Relaxed structures: La6AsP2Te3

In La6AsP2Te3, one P atom in 8 was replaced by S or Se. All runs used one cell of 48 atoms, in which the atoms and the lattice relaxed.

La6AsP2Te3 (P-1), relaxed in r2SCAN:
{"group": "P-1", "cell": {"a": 4.398, "b": 9.021, "c": 10.037, "alpha": 104.87, "beta": 102.62, "gamma": 90.0}, "sites": [["As", "1a", 0, 0, 0], ["La", "2i", 0.1624, 0.1054, 0.3247], ["La", "2i", 0.1747, 0.565, 0.3492], ["La", "2i", 0.4911, 0.7617, 0.9823], ["P", "2i", 0.333, 0.6663, 0.6661], ["Te", "1c", 0, 0.5, 0], ["Te", "2i", 0.3346, 0.1667, 0.6693]]}

La6AsP2Te3 (P-1), relaxed in PBEsol:
{"group": "P-1", "cell": {"a": 4.329, "b": 8.886, "c": 9.885, "alpha": 75.1, "beta": 77.39, "gamma": 90.0}, "sites": [["As", "1a", 0, 0, 0], ["La", "2i", 0.1627, 0.1044, 0.6747], ["La", "2i", 0.1742, 0.5657, 0.6517], ["La", "2i", 0.4914, 0.7609, 0.0172], ["P", "2i", 0.3329, 0.6662, 0.3342], ["Te", "1c", 0, 0.5, 0], ["Te", "2i", 0.3347, 0.1669, 0.3304]]}

S substituting for P in La6AsP2Te3 (P-1), 1 in 8, relaxed in r2SCAN:
48
Lattice="7.4008 2.1953 8.7032 -9.7865 6.5906 -0.011 -2.3844 -8.7872 8.6939" pbc="T T T"
Te -3.632 2.198 1.445
La -10.175 4.395 2.062
P -7.311 4.396 2.899
La -4.457 0.002 3.779
La -4.468 4.374 3.773
Te -1.184 0.001 4.347
Te -1.203 4.397 4.347
La 2.067 0 4.899
La -7.712 2.2 4.905
P -4.855 -2.196 5.788
P -4.854 2.2 5.79
S -4.854 6.59 5.791
La -1.988 -2.198 6.62
La -1.988 2.197 6.621
La -1.972 6.588 6.636
Te 1.257 -2.192 7.246
Te -8.539 0 7.238
Te 1.256 2.191 7.246
La -5.313 -4.393 7.769
La -5.31 0 7.768
La 4.478 2.221 7.786
La -5.307 4.369 7.776
As -2.386 -4.392 8.692
As -2.383 -0.002 8.693
As 7.394 2.192 8.696
As -2.391 4.396 8.687
La 0.541 -4.398 9.618
La -9.247 -2.198 9.608
La 0.542 -0.001 9.617
La 0.538 4.394 9.619
Te -6.021 -2.197 10.15
Te 3.774 -0.001 10.136
Te -6.018 2.195 10.139
La -2.773 -6.591 10.765
La -2.779 -2.198 10.764
La -2.778 2.197 10.764
P 0.089 -6.594 11.602
P 0.084 -2.196 11.597
P 0.086 2.193 11.598
La 2.941 -2.2 12.483
La -6.855 0.017 12.466
Te 6.208 -2.198 13.049
Te -3.589 -0.006 13.04
La -0.315 -4.398 13.607
La -0.316 0 13.608
P 2.543 -4.399 14.493
La 5.41 -4.396 15.323
Te -1.144 -2.199 15.941

S substituting for P in La6AsP2Te3 (P-1), 1 in 8, relaxed in PBEsol:
48
Lattice="7.2848 2.161 8.567 -9.639 6.4856 -0.0052 -2.3546 -8.6487 8.5638" pbc="T T T"
Te -3.576 2.163 1.427
La -10.029 4.325 2.044
P -7.2 4.326 2.86
La -4.379 0.001 3.719
La -4.389 4.313 3.717
Te -1.177 -4.325 4.281
Te -1.166 0 4.283
Te -1.185 4.326 4.28
La 2.03 0 4.837
La -7.61 2.163 4.842
P -4.789 -2.162 5.702
P -4.787 2.166 5.703
S -4.789 6.485 5.703
La -1.958 -2.164 6.515
La -1.957 2.162 6.516
La -1.953 6.484 6.523
Te 1.228 -2.159 7.136
Te -8.419 -0.001 7.132
Te 1.228 2.158 7.135
La -5.248 -4.325 7.662
La -5.243 0.001 7.662
La 4.398 2.176 7.67
La -5.239 4.309 7.666
As -2.357 -4.324 8.562
As -2.353 -0.002 8.563
As 7.279 2.158 8.561
As -2.359 4.326 8.558
La 0.534 -4.328 9.463
La -9.106 -2.165 9.458
La 0.536 -0.001 9.463
La 0.533 4.324 9.463
Te -5.934 -2.163 9.997
Te 3.714 -0.001 9.987
Te -5.931 2.159 9.99
La -2.746 -6.488 10.61
La -2.749 -2.163 10.608
La -2.748 2.162 10.609
P 0.083 -6.49 11.427
P 0.078 -2.163 11.423
P 0.082 2.16 11.424
La 2.901 -2.165 12.287
La -6.746 0.007 12.28
Te -3.54 -0.005 12.843
La -0.33 -4.328 13.408
La -0.329 0 13.408
P 2.493 -4.33 14.27
La 5.324 -4.326 15.081
Te -1.143 -2.164 15.697

Se substituting for P in La6AsP2Te3 (P-1), 1 in 8, relaxed in r2SCAN:
48
Lattice="7.4158 2.1998 8.7196 -9.7971 6.6037 -0.0187 -2.3804 -8.805 8.7026" pbc="T T T"
Te -3.635 2.204 1.445
La -10.183 4.402 2.053
P -7.321 4.401 2.895
La -4.471 4.334 3.738
La -4.472 -0.006 3.776
Te -1.211 0 4.338
Te -1.203 4.406 4.356
La 2.007 0 4.878
La -7.723 2.196 4.899
P -4.856 -2.201 5.791
P -4.857 2.196 5.794
Se -4.851 6.603 5.795
La -1.982 -6.597 6.631
La -1.983 -2.203 6.627
La -1.984 2.194 6.631
La -1.895 6.601 6.672
Te -8.54 0 7.243
Te 1.265 -2.196 7.25
Te 1.265 2.196 7.251
La -5.298 -4.392 7.778
La -5.309 -0.01 7.773
La 4.486 2.275 7.838
La -5.311 4.329 7.821
As -2.378 -4.396 8.701
As -2.381 -0.005 8.702
As -2.385 4.398 8.697
La 0.544 -4.401 9.629
La -9.252 -2.2 9.614
La 0.548 -0.002 9.627
La 0.542 4.396 9.635
Te 3.785 -0.001 10.146
Te -6.016 2.197 10.147
Te -6.021 -2.201 10.165
La -2.764 -6.598 10.773
La -2.77 -2.202 10.777
La -2.768 2.197 10.777
P 0.095 -6.602 11.614
P 0.093 -2.197 11.611
P 0.091 2.192 11.611
La -6.852 0.066 12.44
La 2.95 -2.196 12.499
Te 6.222 -2.202 13.066
Te -3.584 -0.006 13.058
La -0.305 -4.401 13.618
La -0.306 0.002 13.623
P 2.56 -4.398 14.513
Te -1.1 -2.204 15.971
As 5.031 -6.604 17.416

Se substituting for P in La6AsP2Te3 (P-1), 1 in 8, relaxed in PBEsol:
48
Lattice="7.3002 2.1658 8.5836 -9.649 6.4988 -0.0139 -2.3497 -8.6669 8.5718" pbc="T T T"
Te -3.579 2.169 1.427
La -10.038 4.331 2.033
P -7.209 4.331 2.854
La -4.395 -0.007 3.715
La -4.391 4.274 3.683
Te -1.195 0 4.272
Te -1.185 4.335 4.288
La 1.971 0.001 4.816
La -7.62 2.161 4.836
P -4.788 -2.167 5.704
P -4.79 2.16 5.706
Se -4.785 6.498 5.709
La -1.951 -2.168 6.52
La -1.952 2.159 6.524
La -1.874 6.497 6.558
Te 1.237 -2.162 7.139
Te -8.418 -0.002 7.135
Te 1.237 2.162 7.14
La -5.23 -4.324 7.671
La -5.241 -0.01 7.667
La 4.407 2.231 7.721
La -5.242 4.268 7.708
As -2.346 -4.328 8.57
As -2.35 -0.005 8.571
As -2.352 4.328 8.566
La 0.54 -4.332 9.473
La -9.108 -2.167 9.464
La 0.542 -0.002 9.472
La 0.538 4.326 9.477
Te -5.931 -2.168 10.013
Te 3.725 -0.001 9.994
Te -5.928 2.162 9.998
La -2.736 -6.494 10.618
La -2.74 -2.167 10.621
La -2.739 2.161 10.621
P 0.09 -6.498 11.439
P 0.089 -2.164 11.436
P 0.087 2.159 11.436
La 2.912 -2.161 12.302
La -6.741 0.055 12.254
Te 6.122 -2.167 12.864
Te -3.534 -0.006 12.86
La -0.319 -4.331 13.419
La -0.319 0 13.423
P 2.512 -4.329 14.29
La 5.35 -4.329 15.107
Te -1.094 -2.169 15.728
As 4.948 -6.5 17.151
